Hf2MoAu (Fm-3m)

This crystal was derived from Ti2MoAu (Fm-3m) by replacing Ti by Hf.

How was it computed?
We optimised the atoms and lattice with plane-wave r2SCAN in our DFT code, keeping the symmetry. For comparison we relaxed it with the hybrid HSE06 (our DFT code).

Computing times, on virtual CPUs of a shared AMD EPYC server
Method | k-points | One run
r2SCAN (our DFT code) | 10×10×10 | 17 s on 1 CPU
r2SCAN-L (VASP) | 10×10×10 | not given
MS2 (GPAW) | 10×10×10 | not given
HSE06 (our DFT code) | 8×8×8 | 40 s on 4 CPUs
PBEsol+DMFT (w2dynamics) | 16×16×16 | not given
One run is the wall time to compute the 4-atom cell from scratch, at fixed geometry with those k-points, plus any analysis of its bands, orbitals and charges, which differs between methods. DMFT's k-points and times are for primitive cells, which can have fewer atoms, and one run covers its bands and all the iterations of its loop.

The plasma energy is the unscreened one, from the bands' slopes on the Fermi surface, which was sampled on a fine grid of its own, and not on the k-mesh. It is not the plasmon's energy, which is shifted by transitions between bands. Among metals that have been measured, Drude fits to optical data mostly come within 10% of such values for simple and noble metals. They are up to about 40% lower for transition metals and their compounds, and lower still for strongly correlated ones. Spin-orbit coupling can matter with Au and Hf: in tests on metals with 5d elements, it lowered the plasma energy by 5% typically and 17% at most. The resistivity is only the part that phonons cause in a perfect, ordered crystal, by the Boltzmann equation with harmonic phonons and no thermal expansion. ABINIT's is scaled to our DFT code's PBEsol plasma energy. In tests, half of 74 compounds measured 1.1 to 2 times r2SCAN's value, or 1.2 to 2.1 times PBEsol's, in part from their defects. A quarter measured more, carbides often several times as much, and a few about a third less than was computed. Spin-orbit coupling is left out, and can matter with Au or Hf: in tests with Ta, W, Re, Ir and Pt, leaving it out put the resistivity 4 to 36% low. HSE06 tends to make a metal's bands too wide and its moments too large, so a GGA is often nearer to measurement.

Where are the atoms?
The crystal is cubic (Fm-3m). Its primitive cell in POSCAR format:
Hf2MoAu
1.0
0 3.3341 3.3341
3.3341 0 3.3341
3.3341 3.3341 0
Hf Mo Au
2 1 1
Direct
0.25 0.25 0.25
0.75 0.75 0.75
0 0 0
0.5 0.5 0.5

What does the calculation predict?
Method | Formation energy (eV/atom) | Volume per atom (Å³) | Resistivity from phonons at 300 K (mean over directions), in μΩ cm | Drude plasma energy (mean over directions), in eV
r2SCAN | −0.287 | 18.53 | 20.0 | 4.97
HSE06 | −0.248 | 18.61 | n/a | n/a

It has no band gap in r2SCAN. It has none in HSE06 either. Dynamical mean-field theory (PBEsol+DMFT in w2dynamics; U = 3.2 eV and J = 0.53 eV on Mo d) describes the paramagnet at 600 K. Such results depend on U and J. The paramagnet is a Fermi liquid. It has a mass enhancement of 1.0 and no large unscreened d moment.

What is known of its stability?
At 0 K, r2SCAN finds no imaginary vibration in a supercell of 256 atoms.